Relaxed structures: Hg7Se2Te5

In Hg7Se2Te5, one Te atom in 10 (site 2 of 5) was replaced by S, Cl or Sb. All runs used one cell of 28 atoms, in which the atoms and the lattice relaxed.

Hg7Se2Te5 (P1), relaxed in r2SCAN+D3(BJ):
28
Lattice="7.5401 2.2784 0.0155 0.0052 9.0964 0.0026 -1.3466 -4.545 13.5135" pbc="T T T"
Te 4.814 2.278 0.395
Te 4.816 6.826 0.397
Hg 4.218 4.552 1.94
Hg 4.22 9.1 1.941
Te 1.419 0.002 2.41
Te 1.422 4.55 2.411
Hg 0.726 2.275 3.917
Hg 0.729 6.823 3.918
Te 5.485 4.552 4.435
Te 5.487 9.1 4.437
Hg 4.661 2.277 5.889
Hg 4.663 6.825 5.891
Se 2.028 2.277 6.269
Se 2.031 6.826 6.27
Hg 1.406 0.003 7.591
Hg 1.409 4.551 7.592
Te 6.199 2.282 8.263
Te 6.202 6.83 8.264
Hg 5.577 0.007 9.811
Hg 5.58 4.555 9.812
Te 2.752 0.003 10.077
Te 2.754 4.551 10.079
Hg 1.933 -2.272 11.514
Hg 1.936 2.276 11.515
Se -0.66 -2.27 12.117
Se -0.657 2.279 12.118
Hg -1.292 0.004 13.455
Hg -1.289 4.552 13.456

Hg7Se2Te5 (P1), relaxed in HSEsol+SOC:
28
Lattice="7.4433 2.2538 0.0106 0.0052 8.9981 0.0018 -1.3375 -4.4972 13.3624" pbc="T T T"
Te 4.753 2.253 0.403
Te 4.755 6.752 0.404
Hg 4.139 4.503 1.913
Hg 4.142 9.002 1.914
Te 1.385 0.001 2.384
Te 1.388 4.5 2.384
Hg 0.717 2.251 3.882
Hg 0.719 6.75 3.883
Te 5.408 4.503 4.374
Te 5.41 9.002 4.375
Hg 4.609 2.253 5.81
Hg 4.612 6.752 5.811
Se 2.004 2.251 6.2
Se 2.007 6.75 6.201
Hg 1.392 0.002 7.51
Hg 1.395 4.501 7.511
Te 6.117 2.255 8.163
Te 6.12 6.754 8.164
Hg 5.496 0.006 9.683
Hg 5.498 4.505 9.684
Te 2.709 0.003 9.973
Te 2.711 4.502 9.974
Hg 1.915 -2.247 11.399
Hg 1.917 2.253 11.4
Se -0.658 -2.248 11.971
Se -0.656 2.252 11.972
Hg -1.28 0.002 13.289
Hg -1.278 4.501 13.289

S substituting for Te (site 2 of 5) in Hg7Se2Te5 (P1), 1 in 10, relaxed in r2SCAN:
28
Lattice="7.5306 2.2739 0.0116 0.005 9.0793 0.0008 -1.3508 -4.5393 13.5066" pbc="T T T"
Te 4.834 6.815 0.397
Te 4.838 2.268 0.465
Hg 4.179 4.568 1.986
Hg 4.243 9.051 2.013
Te 1.372 4.553 2.346
Te 1.422 -0.015 2.416
Hg 0.716 2.278 3.89
Hg 0.746 6.796 3.959
Te 5.466 4.573 4.484
Te 5.482 9.062 4.534
Hg 4.584 2.299 5.91
Hg 4.727 6.798 6.081
Se 1.946 2.317 6.291
Se 2.04 6.765 6.321
Hg 1.375 -0.006 7.553
Hg 1.173 4.554 7.672
Te 6.172 2.266 8.261
S 6.174 6.82 8.262
Hg 5.589 4.681 9.636
Hg 5.601 -0.139 9.686
Te 2.779 -0.045 10.036
Te 2.753 4.582 10.026
Hg 2.03 2.266 11.466
Hg 1.966 -2.272 11.581
Se -0.661 -2.301 12.039
Se -0.621 2.31 11.976
Hg -1.283 0.037 13.298
Hg -1.259 4.513 13.422

S substituting for Te (site 2 of 5) in Hg7Se2Te5 (P1), 1 in 10, relaxed in PBEsol:
28
Lattice="7.4617 2.2544 0.0112 0.0067 8.9954 0.0022 -1.3405 -4.4954 13.3828" pbc="T T T"
Te 4.792 6.758 0.397
Te 4.796 2.249 0.461
Hg 4.136 4.529 1.959
Hg 4.187 8.974 1.993
Te 1.359 4.512 2.332
Te 1.399 -0.011 2.392
Hg 0.708 2.257 3.868
Hg 0.741 6.738 3.928
Te 5.414 4.535 4.437
Te 5.433 8.977 4.487
Hg 4.552 2.276 5.844
Hg 4.691 6.737 6.028
Se 1.934 2.292 6.238
Se 2.025 6.705 6.267
Hg 1.365 -0.007 7.498
Hg 1.168 4.51 7.597
Te 6.113 2.25 8.181
S 6.121 6.757 8.185
Hg 5.532 4.643 9.548
Hg 5.549 -0.136 9.582
Te 2.728 4.541 9.937
Te 2.755 -0.04 9.952
Hg 2.007 2.25 11.371
Hg 1.948 -2.251 11.477
Se -0.659 -2.276 11.923
Se -0.619 2.285 11.868
Hg -1.267 0.03 13.187
Hg -1.245 4.475 13.289

S substituting for Te (site 2 of 5) in Hg7Se2Te5 (P1), 1 in 10, relaxed in r2SCAN+D3(BJ):
28
Lattice="7.4849 2.2628 0.0148 0.0063 9.0301 0.0017 -1.338 -4.5135 13.415" pbc="T T T"
Te 4.806 6.781 0.391
Te 4.812 2.257 0.469
Hg 4.161 4.55 1.976
Hg 4.229 9.001 2.008
Te 1.366 4.531 2.325
Te 1.419 -0.015 2.401
Hg 0.71 2.269 3.856
Hg 0.739 6.758 3.926
Te 5.435 4.553 4.463
Te 5.451 9.013 4.518
Hg 4.556 2.289 5.877
Hg 4.697 6.76 6.057
Se 1.931 2.308 6.247
Se 2.027 6.726 6.276
Hg 1.366 -0.005 7.493
Hg 1.164 4.53 7.615
Te 6.136 2.255 8.214
S 6.14 6.784 8.216
Hg 5.572 -0.137 9.628
Hg 5.554 4.657 9.58
Te 2.764 -0.05 9.962
Te 2.739 4.563 9.955
Hg 2.03 2.252 11.377
Hg 1.959 -2.259 11.512
Se -0.606 2.3 11.894
Se -0.654 -2.289 11.963
Hg -1.267 0.04 13.201
Hg -1.241 4.484 13.335

S substituting for Te (site 2 of 5) in Hg7Se2Te5 (P1), 1 in 10, relaxed in HSE06:
28
Lattice="7.5202 2.2714 0.0078 0.0064 9.0644 0.0011 -1.3567 -4.5315 13.5112" pbc="T T T"
Te 4.827 6.808 0.403
Te 4.827 2.264 0.46
Hg 4.166 4.559 1.972
Hg 4.209 9.044 2.005
Te 1.402 -0.012 2.414
Te 1.37 4.543 2.359
Hg 0.714 2.273 3.911
Hg 0.748 6.789 3.966
Te 5.453 4.567 4.47
Te 5.472 9.045 4.513
Hg 4.594 2.292 5.893
Hg 4.73 6.789 6.07
Se 1.954 2.306 6.294
Se 2.039 6.759 6.323
Hg 1.376 -0.007 7.576
Hg 1.187 4.544 7.674
Te 6.16 2.267 8.251
S 6.168 6.808 8.257
Hg 5.577 4.673 9.636
Hg 5.586 -0.132 9.671
Te 2.744 4.571 10.036
Te 2.77 -0.037 10.051
Hg 2.014 2.269 11.486
Hg 1.957 -2.267 11.58
Se -0.669 -2.295 12.034
Se -0.634 2.299 11.986
Hg -1.287 0.026 13.324
Hg -1.268 4.511 13.416

S substituting for Te (site 2 of 5) in Hg7Se2Te5 (P1), 1 in 10, relaxed in HSEsol+SOC:
28
Lattice="7.3877 2.2394 0.0111 0.0066 8.9356 0.0019 -1.3271 -4.466 13.2668" pbc="T T T"
Te 4.744 6.714 0.399
Te 4.745 2.232 0.46
Hg 4.098 4.498 1.936
Hg 4.137 8.915 1.97
Te 1.345 4.479 2.316
Te 1.375 -0.01 2.374
Hg 0.696 2.244 3.836
Hg 0.726 6.692 3.888
Te 5.353 4.508 4.4
Te 5.37 8.913 4.445
Hg 4.522 2.261 5.792
Hg 4.643 6.693 5.981
Se 1.921 2.275 6.181
Se 1.998 6.661 6.209
Hg 1.359 -0.004 7.428
Hg 1.165 4.477 7.524
Te 6.057 2.235 8.114
S 6.064 6.709 8.118
Hg 5.497 -0.135 9.496
Hg 5.479 4.609 9.47
Te 2.726 -0.037 9.868
Te 2.698 4.51 9.854
Hg 1.991 2.237 11.273
Hg 1.933 -2.232 11.374
Se -0.652 -2.262 11.82
Se -0.613 2.267 11.772
Hg -1.251 0.026 13.074
Hg -1.233 4.446 13.17

Cl substituting for Te (site 2 of 5) in Hg7Se2Te5 (P1), 1 in 10, relaxed in r2SCAN (doubtful: the cells may differ in a second way, such as a distortion that only some of them made, so their differences needn't come from the stated change):
28
Lattice="7.5662 2.3036 0.04 0.0069 9.1919 -0.0074 -1.3039 -4.6081 13.6846" pbc="T T T"
Te 4.866 2.29 0.498
Te 4.844 6.892 0.457
Hg 4.295 4.599 2.037
Hg 4.21 9.184 2.005
Te 1.431 4.624 2.346
Te 1.38 -0.028 2.445
Hg 0.806 2.354 3.844
Hg 0.728 6.837 3.934
Te 5.493 9.24 4.547
Te 5.558 4.533 4.563
Hg 4.444 6.87 5.516
Hg 4.579 2.303 6.092
Se 1.937 2.319 6.322
Se 1.954 6.886 6.362
Hg 1.507 0.036 7.672
Hg 1.675 4.579 7.707
Te 6.259 2.295 8.369
Cl 6.323 6.888 8.61
Hg 5.632 0.081 10.006
Hg 5.555 4.505 10.001
Te 2.814 -0.078 10.202
Te 2.76 4.656 10.29
Hg 2.136 2.243 11.648
Hg 1.99 -2.236 11.839
Se -0.54 2.305 12.17
Se -0.638 -2.335 12.269
Hg -1.248 0.047 13.51
Hg -1.194 4.525 13.577

Cl substituting for Te (site 2 of 5) in Hg7Se2Te5 (P1), 1 in 10, relaxed in PBEsol (doubtful: the cells may differ in a second way, such as a distortion that only some of them made, so their differences needn't come from the stated change):
28
Lattice="7.4941 2.2795 0.0465 0.0052 9.1008 -0.0052 -1.2794 -4.559 13.5676" pbc="T T T"
Te 4.811 2.268 0.485
Te 4.801 6.824 0.458
Hg 4.224 4.551 2.003
Hg 4.157 9.095 1.978
Te 1.405 4.57 2.34
Te 1.362 -0.018 2.428
Hg 0.792 2.325 3.851
Hg 0.722 6.778 3.902
Te 5.498 4.485 4.504
Te 5.438 9.156 4.492
Hg 4.384 6.804 5.442
Hg 4.559 2.283 6.028
Se 1.935 2.292 6.283
Se 1.924 6.822 6.312
Hg 1.482 0.033 7.625
Hg 1.639 4.537 7.659
Te 6.2 2.272 8.307
Cl 6.323 6.822 8.586
Hg 5.591 0.061 9.923
Hg 5.549 4.483 9.917
Te 2.796 -0.066 10.122
Te 2.768 4.602 10.205
Hg 2.122 2.231 11.569
Hg 1.993 -2.232 11.71
Se -0.521 2.286 12.089
Se -0.613 -2.307 12.168
Hg -1.214 0.038 13.403
Hg -1.179 4.496 13.468

Cl substituting for Te (site 2 of 5) in Hg7Se2Te5 (P1), 1 in 10, relaxed in r2SCAN+D3(BJ) (doubtful: the cells may differ in a second way, such as a distortion that only some of them made, so their differences needn't come from the stated change):
28
Lattice="7.504 2.2997 0.0181 0.0143 9.1518 -0.0043 -1.3369 -4.5844 13.5473" pbc="T T T"
Te 4.811 6.864 0.438
Te 4.843 2.285 0.538
Hg 4.264 4.61 2.045
Hg 4.224 9.121 2.02
Te 1.418 4.626 2.299
Te 1.393 -0.036 2.406
Hg 0.785 2.344 3.742
Hg 0.778 6.822 3.92
Te 5.528 4.528 4.542
Te 5.494 9.179 4.537
Hg 4.526 6.844 5.659
Hg 4.517 2.282 5.98
Se 1.894 2.31 6.226
Se 1.976 6.86 6.328
Hg 1.468 0.047 7.566
Hg 1.578 4.545 7.599
Te 6.181 2.301 8.256
Cl 6.128 6.865 8.339
Hg 5.401 4.497 9.838
Hg 5.533 0.108 9.871
Te 2.742 -0.091 10.095
Te 2.639 4.659 10.182
Hg 2.086 2.233 11.507
Hg 1.938 -2.208 11.778
Se -0.588 2.309 11.995
Se -0.684 -2.332 12.145
Hg -1.278 0.068 13.33
Hg -1.219 4.486 13.429

Cl substituting for Te (site 2 of 5) in Hg7Se2Te5 (P1), 1 in 10, relaxed in HSE06 (doubtful: the cells may differ in a second way, such as a distortion that only some of them made, so their differences needn't come from the stated change):
28
Lattice="7.5816 2.2876 0.0353 -0.0073 9.1743 0.006 -1.3148 -4.5772 13.7036" pbc="T T T"
Te 4.863 2.287 0.456
Te 4.856 6.881 0.464
Hg 4.246 4.573 1.986
Hg 4.175 9.178 1.974
Te 1.415 4.604 2.402
Te 1.379 -0.009 2.455
Hg 0.781 2.334 3.913
Hg 0.694 6.842 3.945
Te 5.535 4.531 4.518
Te 5.475 9.22 4.514
Hg 4.393 6.857 5.452
Hg 4.619 2.291 6.047
Se 1.976 2.313 6.359
Se 1.942 6.888 6.376
Hg 1.472 0.037 7.724
Hg 1.707 4.584 7.728
Te 6.253 2.296 8.374
Cl 6.371 6.888 8.744
Hg 5.638 0.075 10.018
Hg 5.591 4.482 10.05
Te 2.817 -0.032 10.226
Te 2.788 4.631 10.308
Hg 2.081 2.257 11.713
Hg 1.999 -2.245 11.784
Se -0.569 2.317 12.245
Se -0.624 -2.294 12.276
Hg -1.251 0.036 13.578
Hg -1.234 4.571 13.62

Sb substituting for Te (site 2 of 5) in Hg7Se2Te5 (P1), 1 in 10, relaxed in r2SCAN:
28
Lattice="7.5639 2.2557 -0.0208 -0.008 9.0495 -0.0027 -1.4079 -4.5274 13.7312" pbc="T T T"
Te 4.82 2.26 0.336
Te 4.822 6.779 0.391
Hg 4.194 4.493 1.938
Hg 4.187 9.071 1.926
Te 1.396 0.01 2.43
Te 1.404 4.51 2.475
Hg 0.707 2.239 4.045
Hg 0.683 6.805 3.98
Te 5.454 9.016 4.437
Te 5.466 4.546 4.45
Hg 4.743 2.255 5.939
Hg 4.704 6.786 6.095
Se 2.019 6.783 6.319
Se 2.071 2.25 6.356
Hg 1.376 -0.018 7.675
Hg 1.249 4.522 7.652
Te 6.187 2.26 8.383
Sb 6.186 6.777 8.373
Hg 5.527 -0.092 9.911
Hg 5.578 4.609 9.946
Te 2.693 0.03 10.221
Te 2.719 4.493 10.172
Hg 1.891 -2.295 11.621
Hg 1.872 2.3 11.727
Se -0.71 -2.247 12.287
Se -0.731 2.239 12.337
Hg -1.349 -0.032 13.72
Hg -1.359 4.546 13.652

Sb substituting for Te (site 2 of 5) in Hg7Se2Te5 (P1), 1 in 10, relaxed in PBEsol:
28
Lattice="7.4951 2.2359 -0.0226 -0.0061 8.9639 -0.0019 -1.3998 -4.4838 13.6034" pbc="T T T"
Te 4.779 2.241 0.341
Te 4.781 6.715 0.391
Hg 4.145 4.456 1.924
Hg 4.137 8.983 1.908
Te 1.377 0.008 2.408
Te 1.384 4.47 2.448
Hg 0.704 2.222 4.003
Hg 0.686 6.738 3.954
Te 5.419 4.499 4.408
Te 5.41 8.938 4.39
Hg 4.687 2.232 5.885
Hg 4.666 6.726 6.004
Se 2.045 2.233 6.301
Se 2.007 6.719 6.269
Hg 1.361 -0.016 7.608
Hg 1.259 4.483 7.598
Te 6.127 2.239 8.301
Sb 6.129 6.715 8.283
Hg 5.472 -0.082 9.816
Hg 5.51 4.556 9.842
Te 2.667 0.026 10.125
Te 2.689 4.452 10.087
Hg 1.877 -2.267 11.536
Hg 1.858 2.267 11.623
Se -0.709 -2.226 12.17
Se -0.729 2.222 12.212
Hg -1.347 4.5 13.518
Hg -1.34 -0.023 13.577

Sb substituting for Te (site 2 of 5) in Hg7Se2Te5 (P1), 1 in 10, relaxed in r2SCAN+D3(BJ):
28
Lattice="7.5187 2.2414 -0.0191 -0.0071 8.9896 -0.0025 -1.3972 -4.4973 13.6493" pbc="T T T"
Hg 0.06 4.459 0.003
Te 4.79 2.243 0.324
Te 4.792 6.737 0.382
Hg 4.177 4.462 1.921
Hg 4.168 9.014 1.918
Te 1.388 0.014 2.414
Te 1.403 4.477 2.466
Hg 0.673 6.763 3.948
Hg 0.7 2.223 4.027
Te 5.431 4.52 4.425
Te 5.419 8.951 4.417
Hg 4.724 2.241 5.909
Hg 4.673 6.737 6.07
Se 2.065 2.235 6.319
Se 2.005 6.738 6.275
Hg 1.369 -0.02 7.628
Hg 1.245 4.49 7.596
Te 6.154 2.25 8.34
Sb 6.155 6.732 8.331
Hg 5.494 -0.085 9.855
Hg 5.547 4.578 9.903
Te 2.707 4.461 10.099
Te 2.678 0.033 10.156
Hg 1.88 -2.282 11.543
Hg 1.857 2.289 11.654
Se -0.703 -2.23 12.214
Se -0.726 2.22 12.275
Hg -1.347 4.52 13.57

Sb substituting for Te (site 2 of 5) in Hg7Se2Te5 (P1), 1 in 10, relaxed in HSE06:
28
Lattice="7.5576 2.2526 -0.0137 -0.0109 9.0471 -0.013 -1.3879 -4.5414 13.717" pbc="T T T"
Te 4.819 2.259 0.364
Te 4.818 6.774 0.397
Hg 4.172 4.501 1.945
Hg 4.17 9.061 1.925
Te 1.391 0.001 2.431
Te 1.39 4.505 2.458
Hg 0.718 2.239 4.03
Hg 0.697 6.795 3.976
Te 5.47 4.528 4.442
Te 5.457 9.011 4.422
Hg 4.724 2.246 5.92
Hg 4.706 6.777 6.05
Se 2.025 6.77 6.312
Se 2.064 2.242 6.351
Hg 1.398 -0.029 7.678
Hg 1.277 4.515 7.672
Sb 6.183 6.765 8.338
Te 6.192 2.247 8.358
Hg 5.542 -0.087 9.903
Hg 5.58 4.588 9.922
Te 2.712 0.009 10.216
Te 2.732 4.489 10.179
Hg 1.916 -2.295 11.648
Hg 1.901 2.281 11.717
Se -0.694 -2.271 12.269
Se -0.71 2.223 12.3
Hg -1.346 4.516 13.627
Hg -1.338 -0.041 13.679
